Relaxed structures: Ti2WMoC4

Films of Ti2WMoC4 with (11-20) faces were cut to different thicknesses. Each has the bulk's composition, and bare surfaces. The in-plane lattice was held at the bulk's, and all atoms relaxed.

Ti2WMoC4 (R3m), relaxed in PBEsol:
{"group": "R3m", "cell": {"a": 3.036, "c": 30.128}, "sites": [["C", "3a", 0, 0, 0.1261], ["C", "3a", 0, 0, 0.3745], ["C", "3a", 0, 0, 0.6241], ["C", "3a", 0, 0, 0.875], ["Mo", "3a", 0, 0, 0.7518], ["Ti", "3a", 0, 0, 0.2497], ["Ti", "3a", 0, 0, 0.5003], ["W", "3a", 0, 0, 0.9985]]}

The (11-20) surface of Ti2WMoC4 (R3m), 4.6 Å film, relaxed in r2SCAN:
24
Lattice="10.2636 0.0006 0 -0.9103 5.2145 0 0 0 16.0366" pbc="T T F"
C 8.911 0.659 6.391
C 0.44 4.44 6.443
C 6.137 2.051 6.482
C 3.283 3.264 6.515
Ti 2.292 1.321 6.599
Ti 4.225 5.174 6.605
W -0.442 2.556 6.692
Mo 7.03 3.996 6.697
C 3.716 0.649 8.018
Mo 7.313 1.377 8.018
C 0.966 1.912 8.018
Ti 4.622 2.632 8.018
C 8.431 3.256 8.018
Ti 1.931 3.879 8.018
C 5.591 4.602 8.018
W -0.845 5.172 8.018
W -0.442 2.556 9.344
Mo 7.03 3.996 9.34
Ti 2.292 1.321 9.438
Ti 4.225 5.174 9.431
C 3.283 3.264 9.522
C 8.911 0.659 9.645
C 6.137 2.051 9.554
C 0.44 4.44 9.594

The (11-20) surface of Ti2WMoC4 (R3m), 4.6 Å film, relaxed in PBEsol:
24
Lattice="10.1945 0.0001 0 -0.9045 5.1809 0 0 0 16.0366" pbc="T T F"
C 8.837 0.653 6.397
C 6.084 2.037 6.484
C 3.26 3.241 6.521
C 0.441 4.424 6.451
Ti 2.287 1.311 6.609
Ti 4.201 5.155 6.614
W -0.445 2.548 6.692
Mo 6.976 3.947 6.7
C 3.698 0.646 8.018
Mo 7.295 1.339 8.018
C 0.965 1.907 8.018
Ti 4.599 2.618 8.018
C 8.365 3.233 8.018
Ti 1.915 3.856 8.018
C 5.548 4.564 8.018
W -0.838 5.15 8.018
W -0.445 2.548 9.344
Mo 6.976 3.947 9.337
Ti 2.287 1.311 9.427
Ti 4.201 5.155 9.422
C 3.26 3.241 9.516
C 8.837 0.653 9.639
C 6.084 2.037 9.552
C 0.441 4.424 9.586

The (11-20) surface of Ti2WMoC4 (R3m), 6.1 Å film, relaxed in r2SCAN:
32
Lattice="10.2636 0.0006 0 -0.9103 5.2145 0 0 0 17.5549" pbc="T T F"
C 8.9 0.678 6.355
C 6.124 2.011 6.513
C 3.277 3.26 6.548
C 0.389 4.423 6.481
Ti 2.352 1.381 6.619
Ti 4.205 5.153 6.623
W 9.781 2.527 6.748
Mo 7.08 4.04 6.745
Mo 7.379 1.327 7.817
C 3.726 0.653 7.883
Ti 4.681 2.618 7.926
Ti 1.892 3.903 7.931
W -0.853 5.19 7.864
C 0.969 1.93 8.013
C 8.428 3.254 8.01
C 5.586 4.59 8.003
C 8.883 0.647 9.545
C 0.514 4.537 9.541
Ti 5.136 0.011 9.629
Ti 2.347 1.295 9.624
C 6.041 1.982 9.552
W -0.398 2.582 9.691
C 3.271 3.26 9.672
Mo 6.923 3.934 9.738
Mo 7.535 1.432 10.81
W 9.326 5.135 10.806
Ti 4.661 2.545 10.932
Ti 1.897 3.988 10.936
C 3.732 0.653 11.007
C 5.669 4.619 11.042
C 0.844 1.816 11.074
C 8.445 3.285 11.2

The (11-20) surface of Ti2WMoC4 (R3m), 6.1 Å film, relaxed in PBEsol:
32
Lattice="10.1945 0.0001 0 -0.9045 5.1809 0 0 0 17.5549" pbc="T T F"
C 8.831 0.664 6.376
C 6.088 2.026 6.51
C 0.399 4.4 6.474
Ti 2.332 1.36 6.633
C 3.256 3.242 6.552
Ti 4.18 5.133 6.636
W 9.717 2.535 6.754
Mo 7.015 3.959 6.763
C 3.704 0.65 7.915
Mo 7.342 1.294 7.855
Ti 4.641 2.603 7.943
Ti 1.885 3.878 7.946
W -0.85 5.175 7.883
C 0.966 1.928 8.024
C 8.367 3.23 8.045
C 5.545 4.55 8.017
C 8.819 0.639 9.51
C 5.998 1.96 9.538
C 0.513 4.519 9.531
Ti 5.094 0.013 9.611
Ti 2.337 1.287 9.609
C 3.252 3.241 9.639
W -0.398 2.585 9.672
Mo 6.889 3.885 9.7
Mo 7.467 1.369 10.792
W 9.264 5.126 10.801
Ti 4.632 2.542 10.919
Ti 1.88 3.951 10.922
C 3.708 0.652 11.003
C 5.635 4.617 11.045
C 0.851 1.809 11.08
C 8.379 3.255 11.179

The (11-20) surface of Ti2WMoC4 (R3m), 7.6 Å film, relaxed in r2SCAN:
40
Lattice="10.2636 0.0006 0 -0.9103 5.2145 0 0 0 19.0732" pbc="T T F"
C 8.887 0.729 6.343
C 6.103 1.998 6.427
C 0.457 4.469 6.442
C 3.304 3.256 6.529
Ti 2.288 1.287 6.609
Ti 4.148 5.132 6.58
W 9.801 2.565 6.711
Mo 7.068 4.148 6.69
Mo 7.253 1.445 7.765
C 3.721 0.633 7.944
C 5.608 4.623 7.948
W -0.89 5.187 7.871
C 0.982 1.913 7.997
Ti 4.594 2.628 7.97
C 8.445 3.234 7.982
Ti 1.916 3.88 7.977
Ti 5.179 0.022 9.537
C 8.939 0.62 9.537
Ti 2.351 1.238 9.537
C 6.092 1.965 9.537
W -0.33 2.376 9.537
C 3.306 3.243 9.537
Mo 7.182 3.893 9.537
C 0.478 4.516 9.537
C 3.721 0.633 11.129
C 0.982 1.913 11.076
Ti 4.594 2.628 11.103
C 8.445 3.234 11.092
Ti 1.916 3.88 11.096
C 5.608 4.623 11.125
W -0.89 5.187 11.202
Mo 7.253 1.445 11.308
W 9.801 2.565 12.362
Mo 7.068 4.148 12.384
Ti 2.288 1.287 12.464
C 3.304 3.256 12.544
Ti 4.148 5.132 12.493
C 6.103 1.998 12.646
C 0.457 4.469 12.632
C 8.887 0.729 12.73
